Relaxed structures: CsAu3Te2

In CsAu3Te2, every Te atom was replaced by S or Se. Each began in the structure of CsAu3Te2, and the atoms and the lattice relaxed within its symmetry.

CsAu3Te2 (P-3m1), relaxed in HSE06 (VASP) (doubtful: two programs disagree under PBEsol):
{"group": "P-3m1", "cell": {"a": 6.75, "c": 5.871}, "sites": [["Au", "3f", 0, 0.5, 0.5], ["Cs", "1a", 0, 0, 0], ["Te", "2d", "1/3", "2/3", 0.2064]]}

CsAu3Te2 (P-3m1), relaxed in PBEsol (VASP) (doubtful: two programs disagree under PBEsol):
{"group": "P-3m1", "cell": {"a": 6.552, "c": 5.293}, "sites": [["Au", "3f", 0, 0.5, 0.5], ["Cs", "1a", 0, 0, 0], ["Te", "2d", "1/3", "2/3", 0.1631]]}

CsAu3Te2 (P-3m1), relaxed in rMS-RPBEl (VASP):
{"group": "P-3m1", "cell": {"a": 7.231, "c": 6.161}, "sites": [["Au", "3f", 0, 0.5, 0.5], ["Cs", "1a", 0, 0, 0], ["Te", "2d", "1/3", "2/3", 0.2541]]}

CsAu3S2 (P-3m1), relaxed in HSE06 (VASP):
{"group": "P-3m1", "cell": {"a": 6.381, "c": 5.587}, "sites": [["Au", "3f", 0, 0.5, 0.5], ["Cs", "1a", 0, 0, 0], ["S", "2d", "1/3", "2/3", 0.2476]]}

CsAu3S2 (P-3m1), relaxed in PBEsol (VASP):
{"group": "P-3m1", "cell": {"a": 6.129, "c": 5.283}, "sites": [["Au", "3f", 0, 0.5, 0.5], ["Cs", "1a", 0, 0, 0], ["S", "2d", "1/3", "2/3", 0.2163]]}

CsAu3S2 (P-3m1), relaxed in rMS-RPBEl (VASP):
{"group": "P-3m1", "cell": {"a": 6.508, "c": 6.07}, "sites": [["Au", "3f", 0, 0.5, 0.5], ["Cs", "1a", 0, 0, 0], ["S", "2d", "1/3", "2/3", 0.278]]}

CsAu3Se2 (P-3m1), relaxed in HSE06 (VASP) (doubtful: two programs disagree under PBEsol):
{"group": "P-3m1", "cell": {"a": 6.431, "c": 5.763}, "sites": [["Au", "3f", 0, 0.5, 0.5], ["Cs", "1a", 0, 0, 0], ["Se", "2d", "1/3", "2/3", 0.2242]]}

CsAu3Se2 (P-3m1), relaxed in PBEsol (VASP) (doubtful: two programs disagree under PBEsol):
{"group": "P-3m1", "cell": {"a": 6.175, "c": 5.386}, "sites": [["Au", "3f", 0, 0.5, 0.5], ["Cs", "1a", 0, 0, 0], ["Se", "2d", "1/3", "2/3", 0.1889]]}

CsAu3Se2 (P-3m1), relaxed in rMS-RPBEl (VASP):
{"group": "P-3m1", "cell": {"a": 6.625, "c": 6.156}, "sites": [["Au", "3f", 0, 0.5, 0.5], ["Cs", "1a", 0, 0, 0], ["Se", "2d", "1/3", "2/3", 0.2567]]}

CsAu3Se2 (P-3m1), held on the lattice of CsAu3Te2, relaxed in HSE06 (VASP):
{"group": "P-3m1", "cell": {"a": 6.742, "c": 5.884}, "sites": [["Au", "3f", 0, 0.5, 0.5], ["Cs", "1a", 0, 0, 0], ["Se", "2d", "1/3", "2/3", 0.2505]]}

CsAu3Se2 (P-3m1), held on the lattice of CsAu3Te2, relaxed in PBEsol (VASP) (doubtful: it relaxed to a cell whose proportions differ from the given one's by over 8%):
{"group": "P-3m1", "cell": {"a": 6.552, "c": 5.294}, "sites": [["Au", "3f", 0, 0.5, 0.5], ["Cs", "1a", 0, 0, 0], ["Se", "2d", "1/3", "2/3", 0.2101]]}

CsAu3Se2 (P-3m1), held on the lattice of CsAu3Te2, relaxed in r2SCAN (VASP) (doubtful: it relaxed to a cell whose proportions differ from the given one's by over 8%):
{"group": "P-3m1", "cell": {"a": 6.768, "c": 5.416}, "sites": [["Au", "3f", 0, 0.5, 0.5], ["Cs", "1a", 0, 0, 0], ["Se", "2d", "1/3", "2/3", 0.2294]]}

CsAu3Se2 (P-3m1), held on the lattice of CsAu3Te2, relaxed in rMS-RPBEl (VASP):
{"group": "P-3m1", "cell": {"a": 7.231, "c": 6.172}, "sites": [["Au", "3f", 0, 0.5, 0.5], ["Cs", "1a", 0, 0, 0], ["Se", "2d", "1/3", "2/3", 0.3001]]}
